Crystal record: Ca3ZnF8 (Pm-3m)

Ca3ZnF8 was derived from CaF2 (Fm-3m) by replacing 25% of the Ca by Zn in an ordered pattern.

Our DFT code relaxed the cell in r2SCAN, with our DFT code's soft PAW datasets, plane waves to 500 eV, Gaussian smearing of 0.02 eV. That geometry also served for the hybrid HSE06@PBE (GPAW). A copy was also relaxed with PBEsol (GPAW) and the machine-learned potential SevenNet-0.

Computing times, on virtual CPUs of a shared Intel Xeon (Granite Rapids) server
Method | k-points | One run
r2SCAN (our DFT code) | 4×4×4 | not given
r2SCAN (VASP) | 4×4×4 | not given
PBEsol (GPAW) | 4×4×4 | 66 s on 2 CPUs
rSCAN (VASP) | 4×4×4 | not given
HSE06@PBE (GPAW) | 3×3×3 | 2.6 min on 2 CPUs
SevenNet-0 | n/a | under 1 s on 1 CPU
One run is the wall time to compute the 12-atom cell from scratch, at fixed geometry with those k-points, plus any analysis of its bands, orbitals and charges, which differs between methods.

A machine-learned potential finds that this structure, once disturbed, distorts and gains at least 43 meV per atom.

Cubic, Pm-3m (No. 221), with a = 5.327 Å
F 8g (0.242, 0.242, 0.242)
Zn 1a (0, 0, 0)
Ca 3c (0, 1/2, 1/2)

Ca has 8 F at 2.33 Å; Zn has 8 F at 2.23 Å.

At 0 K, PBEsol finds it unstable, with imaginary vibration at the zone centre (down to 175i cm⁻¹).

Band gap (eV): r2SCAN gives 5.88, HSE06@PBE gives 7.44, PBEsol gives 5.02
Formation energy (eV/atom): r2SCAN gives −3.770, PBEsol gives −3.468, SevenNet-0 gives −3.447
Volume per atom (Å³): r2SCAN gives 12.60, PBEsol gives 12.53, SevenNet-0 gives 13.18
Harmonic-mean electron mass (m_e): r2SCAN gives 0.574, PBEsol gives 0.562
Harmonic-mean hole mass (m_e): r2SCAN gives 3.05, PBEsol gives 2.92

In r2SCAN the gap is indirect; the valence edge is mainly F p; the conduction edge is mainly Zn s.